Relaxed structures: Cs2LiFeCl6

Films of Cs2LiFeCl6 with (110) faces were cut to different thicknesses. Each has the bulk's composition, and bare surfaces. The in-plane lattice was held at the bulk's, and all atoms relaxed.

Cs2LiFeCl6 (Fm-3m), spin-polarized, not the ground state, relaxed in r2SCAN:
{"group": "Fm-3m", "cell": {"a": 10.147}, "sites": [["Cl", "24e", 0, 0, 0.2623], ["Cs", "8c", 0.25, 0.25, 0.25], ["Fe", "4b", 0, 0, 0.5], ["Li", "4a", 0, 0, 0]]}

The (110) surface of Cs2LiFeCl6 (Fm-3m), 7.1 Å film, spin-polarized, not the ground state, relaxed in HSE06:
20
Lattice="7.2211 0 0 0 10.2122 0 0 0 19.9138" pbc="T T F"
Cl 1.902 0 6.523
Cl 5.319 0 6.523
Fe 3.611 0 7.985
Cs 0 2.456 8.146
Cs 0 7.756 8.146
Cl 3.611 2.477 8.16
Cl 3.611 7.735 8.16
Li 3.611 5.106 8.787
Cl 1.962 0 9.961
Cl 5.259 0 9.961
Cl 1.649 5.106 9.953
Cl 5.572 5.106 9.953
Li 0 0 11.127
Cl 0 2.629 11.753
Cs 3.611 2.65 11.768
Cl 0 7.584 11.753
Cs 3.611 7.562 11.768
Fe 0 5.106 11.929
Cl 1.709 5.106 13.391
Cl 5.512 5.106 13.391

The (110) surface of Cs2LiFeCl6 (Fm-3m), 7.1 Å film, spin-polarized, not the ground state, relaxed in PBEsol:
20
Lattice="7.0714 0 0 0 10.0005 0 0 0 19.9138" pbc="T T F"
Cl 1.832 0 6.55
Cl 5.239 0 6.55
Fe 3.536 0 7.979
Cl 3.536 2.483 8.149
Cl 3.536 7.517 8.149
Cs 0 2.397 8.25
Cs 0 7.604 8.25
Li 3.536 5 8.711
Cl 1.919 0 9.938
Cl 5.153 0 9.938
Cl 1.617 5 9.976
Cl 5.455 5 9.976
Li 0 0 11.203
Cs 3.536 2.603 11.664
Cs 3.536 7.397 11.664
Cl 0 2.517 11.765
Cl 0 7.483 11.765
Fe 0 5 11.935
Cl 1.704 5 13.363
Cl 5.368 5 13.363

The (110) surface of Cs2LiFeCl6 (Fm-3m), 7.1 Å film, spin-polarized, not the ground state, relaxed in r2SCAN:
20
Lattice="7.1752 0 0 0 10.1473 0 0 0 19.9138" pbc="T T F"
Cl 1.878 0 6.513
Cl 5.297 0 6.513
Fe 3.588 0 7.969
Cl 3.588 2.499 8.144
Cl 3.588 7.648 8.144
Cs 0 2.448 8.183
Cs 0 7.7 8.183
Li 3.588 5.074 8.738
Cl 1.941 0 9.936
Cl 5.234 0 9.936
Cl 1.647 5.074 9.978
Cl 5.529 5.074 9.978
Li 0 0 11.176
Cs 3.588 2.626 11.731
Cs 3.588 7.521 11.731
Cl 0 2.574 11.77
Cl 0 7.573 11.77
Fe 0 5.074 11.945
Cl 1.71 5.074 13.401
Cl 5.466 5.074 13.401

The (110) surface of Cs2LiFeCl6 (Fm-3m), 10.6 Å film, spin-polarized, not the ground state, relaxed in HSE06:
30
Lattice="7.2211 0 0 0 10.2122 0 0 0 23.4496" pbc="T T F"
Cl 1.942 0 6.47
Cl 5.279 0 6.47
Fe 3.611 0 7.998
Cs 0 2.382 8.066
Cl 3.611 2.567 8.109
Cl 3.611 7.645 8.109
Cs 0 7.83 8.066
Li 3.611 5.106 8.687
Cl 1.911 0 9.837
Cl 5.31 0 9.837
Cl 1.663 5.106 9.99
Cl 5.558 5.106 9.99
Li 0 0 11.725
Cs 3.611 2.445 11.725
Cl 0 2.734 11.725
Fe 0 5.106 11.725
Cl 0 7.478 11.725
Cs 3.611 7.768 11.725
Cl 1.663 5.106 13.459
Cl 5.558 5.106 13.459
Cl 1.911 0 13.612
Cl 5.31 0 13.612
Li 3.611 5.106 14.762
Cl 3.611 2.567 15.341
Cl 3.611 7.645 15.341
Cs 0 2.382 15.383
Cs 0 7.83 15.383
Fe 3.611 0 15.451
Cl 1.942 0 16.979
Cl 5.279 0 16.979

The (110) surface of Cs2LiFeCl6 (Fm-3m), 10.6 Å film, spin-polarized, not the ground state, relaxed in PBEsol:
30
Lattice="7.0714 0 0 0 10.0005 0 0 0 23.4496" pbc="T T F"
Cl 1.87 0 6.548
Cl 5.201 0 6.548
Fe 3.536 0 8.043
Cl 3.536 2.538 8.147
Cl 3.536 7.463 8.147
Cs 0 2.344 8.207
Cs 0 7.656 8.207
Li 3.536 5 8.65
Cl 1.871 0 9.88
Cl 5.2 0 9.88
Cl 1.646 5 10.008
Cl 5.426 5 10.008
Li 0 0 11.725
Cs 3.536 2.424 11.725
Cl 0 2.626 11.725
Fe 0 5 11.725
Cl 0 7.375 11.725
Cs 3.536 7.577 11.725
Cl 1.646 5 13.441
Cl 5.426 5 13.441
Cl 1.871 0 13.57
Cl 5.2 0 13.57
Li 3.536 5 14.8
Cs 0 2.344 15.243
Cs 0 7.656 15.243
Cl 3.536 2.538 15.302
Cl 3.536 7.463 15.302
Fe 3.536 0 15.407
Cl 1.87 0 16.902
Cl 5.201 0 16.902

The (110) surface of Cs2LiFeCl6 (Fm-3m), 10.6 Å film, spin-polarized, not the ground state, relaxed in r2SCAN:
30
Lattice="7.1752 0 0 0 10.1473 0 0 0 23.4496" pbc="T T F"
Cl 1.914 0 6.483
Cl 5.261 0 6.483
Fe 3.588 0 8.002
Cs 0 2.385 8.116
Cl 3.588 2.573 8.112
Cl 3.588 7.574 8.112
Cs 0 7.762 8.116
Li 3.588 5.074 8.642
Cl 1.894 0 9.851
Cl 5.282 0 9.851
Cl 1.666 5.074 9.998
Cl 5.509 5.074 9.998
Li 0 0 11.725
Cs 3.588 2.446 11.725
Cl 0 2.69 11.725
Fe 0 5.074 11.725
Cl 0 7.457 11.725
Cs 3.588 7.701 11.725
Cl 1.666 5.074 13.451
Cl 5.509 5.074 13.451
Cl 1.894 0 13.599
Cl 5.282 0 13.599
Li 3.588 5.074 14.807
Cs 0 2.385 15.334
Cl 3.588 2.573 15.337
Cl 3.588 7.574 15.337
Cs 0 7.762 15.334
Fe 3.588 0 15.447
Cl 1.914 0 16.967
Cl 5.261 0 16.967

The (110) surface of Cs2LiFeCl6 (Fm-3m), 14.1 Å film, spin-polarized, not the ground state, relaxed in HSE06:
40
Lattice="7.2211 0 0 0 10.2122 0 0 0 26.9854" pbc="T T F"
Cl 1.921 0 6.358
Cl 5.3 0 6.358
Fe 3.611 0 7.85
Cs 0 2.42 7.969
Cl 3.611 2.495 8.02
Cl 3.611 7.717 8.02
Cs 0 7.792 7.969
Li 3.611 5.106 8.656
Cl 1.913 0 9.768
Cl 5.308 0 9.768
Cl 1.646 5.106 9.837
Cl 5.575 5.106 9.837
Li 0 0 11.183
Cl 0 2.698 11.611
Cl 0 7.514 11.611
Cs 3.611 2.497 11.671
Fe 0 5.106 11.688
Cs 3.611 7.715 11.671
Cl 1.705 5.106 13.277
Cl 5.516 5.106 13.277
Cl 1.906 0 13.709
Cl 5.315 0 13.709
Fe 3.611 0 15.298
Cs 0 2.609 15.315
Cs 0 7.604 15.315
Cl 3.611 2.408 15.375
Cl 3.611 7.805 15.375
Li 3.611 5.106 15.803
Cl 1.964 0 17.148
Cl 5.257 0 17.148
Cl 1.698 5.106 17.217
Cl 5.523 5.106 17.217
Li 0 0 18.329
Cl 0 2.611 18.966
Cs 3.611 2.686 19.017
Cs 3.611 7.526 19.017
Cl 0 7.601 18.966
Fe 0 5.106 19.135
Cl 1.69 5.106 20.628
Cl 5.531 5.106 20.628

The (110) surface of Cs2LiFeCl6 (Fm-3m), 14.1 Å film, spin-polarized, not the ground state, relaxed in PBEsol:
40
Lattice="7.0714 0 0 0 10.0005 0 0 0 26.9854" pbc="T T F"
Cl 1.854 0 6.528
Cl 5.218 0 6.528
Fe 3.536 0 7.996
Cl 3.536 2.507 8.139
Cl 3.536 7.494 8.139
Cs 0 2.362 8.201
Cs 0 7.638 8.201
Li 3.536 5 8.681
Cl 1.867 0 9.889
Cl 5.205 0 9.889
Cl 1.625 5 9.981
Cl 5.447 5 9.981
Li 0 0 11.487
Cs 3.536 2.468 11.681
Cl 0 2.615 11.733
Cl 0 7.386 11.733
Cs 3.536 7.532 11.681
Fe 0 5 11.804
Cl 1.708 5 13.381
Cl 5.364 5 13.381
Cl 1.828 0 13.604
Cl 5.244 0 13.604
Fe 3.536 0 15.181
Cl 3.536 2.385 15.253
Cs 0 2.532 15.304
Cs 0 7.469 15.304
Cl 3.536 7.615 15.253
Li 3.536 5 15.498
Cl 1.911 0 17.004
Cl 5.161 0 17.004
Cl 1.669 5 17.097
Cl 5.403 5 17.097
Li 0 0 18.304
Cl 0 2.494 18.846
Cs 3.536 2.638 18.784
Cs 3.536 7.363 18.784
Cl 0 7.507 18.846
Fe 0 5 18.99
Cl 1.682 5 20.458
Cl 5.39 5 20.458

The (110) surface of Cs2LiFeCl6 (Fm-3m), 14.1 Å film, spin-polarized, not the ground state, relaxed in r2SCAN:
40
Lattice="7.1752 0 0 0 10.1473 0 0 0 26.9854" pbc="T T F"
Cl 1.899 0 6.425
Cl 5.276 0 6.425
Fe 3.588 0 7.917
Cs 0 2.413 8.073
Cl 3.588 2.526 8.067
Cl 3.588 7.621 8.067
Cs 0 7.734 8.073
Li 3.588 5.074 8.646
Cl 1.893 0 9.82
Cl 5.282 0 9.82
Cl 1.65 5.074 9.922
Cl 5.525 5.074 9.922
Li 0 0 11.373
Cs 3.588 2.5 11.669
Cl 0 2.665 11.681
Cl 0 7.482 11.681
Cs 3.588 7.648 11.669
Fe 0 5.074 11.756
Cl 1.715 5.074 13.353
Cl 5.46 5.074 13.353
Cl 1.873 0 13.633
Cl 5.302 0 13.633
Fe 3.588 0 15.229
Cl 3.588 2.408 15.304
Cs 0 2.574 15.316
Cs 0 7.573 15.316
Cl 3.588 7.739 15.304
Li 3.588 5.074 15.612
Cl 1.937 0 17.064
Cl 5.238 0 17.064
Cl 1.694 5.074 17.165
Cl 5.481 5.074 17.165
Li 0 0 18.34
Cl 0 2.548 18.918
Cs 3.588 2.66 18.912
Cs 3.588 7.487 18.912
Cl 0 7.6 18.918
Fe 0 5.074 19.068
Cl 1.689 5.074 20.56
Cl 5.486 5.074 20.56
